Crystal record: CuGaGe3 (P3121)

CuGaGe3 was derived from RhGe4 (P3121) by replacing Rh by Ru, then replacing Ru by Cu, then replacing 25% of the Ge by Ga in an ordered pattern.

Method
We optimised the atoms and lattice with plane-wave r2SCAN in our DFT code, keeping the symmetry. For comparison we relaxed it with PBEsol (our DFT code) and the machine-learned potential PET-OMat-S.

Computing times, on virtual CPUs of a shared AMD EPYC server
Method | k-points | One run
r2SCAN (our DFT code) | 6×6×4 | 1.9 min on 1 CPU
r2SCAN (VASP) | 6×6×4 | not given
PBEsol (our DFT code) | 6×6×4 | 95 s on 1 CPU
HSE06 (our DFT code) | 6×6×4 | 2.9 min on 12 CPUs
PET-OMat-S | n/a | under 1 s on 1 CPU
One run is the wall time to compute the 15-atom cell from scratch, at fixed geometry with those k-points, plus any analysis of its bands, orbitals and charges, which differs between methods.

The density of states is a broadened average over interpolated bands, and can be 20% or more from the value at the Fermi level itself.

Structure
The crystal is trigonal, P3121 (No. 152), with a = 6.130 Å, c = 8.122 Å. Its sites are Ge 3b (0, 0.0733, 0.167), 6c (0.4961, 0.2414, 0.054); Ga 3b (0, 0.5948, 0.167); Cu 3a (0.3020, 0, 1/3).

Stability
At 0 K, PET-OMat-S finds no imaginary vibration in a supercell of 60 atoms. In r2SCAN it is unstable against its elements.

Properties
Method | Formation energy (eV/atom) | Volume per atom (Å³) | Bulk modulus (GPa) | Density of states within 0.4 eV of E_F (states/eV per atom)
r2SCAN | 0.238 | 17.62 | n/a | 0.37
PBEsol | 0.099 | 17.16 | n/a | 0.39
PET-OMat-S | 0.124 | 18.20 | 59 | n/a

It has no band gap in r2SCAN. It has none in HSE06 either.